Crystal record: Ni5Cu2Au2 (Immm)

Ni5Cu2Au2 was built from Ni5Cu4 (I4/mmm) by replacing 50% of the Cu by Au in an ordered pattern.

How was it computed?
The geometry is from PBEsol (VASP, 500 eV cutoff) under symmetry constraints. Single-point runs followed with r2SCAN (VASP). Values from the machine-learned potential MACE-MPA-0 follow a separate relaxation.

Computing times, on virtual CPUs of a shared Intel Xeon server
Method | k-points | One run
PBEsol (VASP) | 9×9×9 | not given
r2SCAN (VASP) | 9×9×9 | not given
MACE-MPA-0 | n/a | under 1 s on 1 CPU
PBEsol+DMFT (w2dynamics) | 10×10×10 | 9 min on 16 CPUs
One run is the wall time to compute the 9-atom cell from scratch, at fixed geometry with those k-points, plus any analysis of its bands, orbitals and charges, which differs between methods. DMFT's k-points and times are for primitive cells, which can have fewer atoms, and one run covers its bands and all the iterations of its loop.

The density of states is a broadened average over interpolated bands, and can be 20% or more from the value at the Fermi level itself. The spins were started parallel, and another order may lie lower.

Where are the atoms?
data_Ni5Cu2Au2
_symmetry_space_group_name_H-M 'Immm'
_symmetry_Int_Tables_number 71
_cell_length_a 3.602
_cell_length_b 7.729
_cell_length_c 7.819
_cell_angle_alpha 90
_cell_angle_beta 90
_cell_angle_gamma 90
loop_
_atom_site_label
_atom_site_fract_x
_atom_site_fract_y
_atom_site_fract_z
Ni1 0 0 0
Ni2 0 0.3359 0.3427
Au1 0 0 0.3259
Cu1 0 0.3203 0

What is known of its stability?
At 0 K, MACE-MPA-0 finds no imaginary vibration in a supercell of 72 atoms. In PBEsol it is unstable against its elements.

What does the calculation predict?
Property | Method and value
Formation energy (eV/atom) | PBEsol gives 0.056, MACE-MPA-0 gives 0.063
Spin moment per atom (μB) | PBEsol gives 0.19, r2SCAN gives 0.31
Volume per atom (Å³) | PBEsol gives 12.09, MACE-MPA-0 gives 12.74
Bulk modulus (GPa) | MACE-MPA-0 gives 157
Density of states within 0.4 eV of E_F (states/eV per atom) | PBEsol gives 1.44, r2SCAN gives 0.96

It has no band gap in PBEsol, and the states at the Fermi level are mainly Ni d. Dynamical mean-field theory (PBEsol+DMFT in w2dynamics; U = 8.5 eV and J = 0.93 eV on Ni d) describes the paramagnet at 600 K. Such results depend on U and J. The paramagnet is a Fermi liquid. It has a mass enhancement of 2.4 and no large unscreened d moment.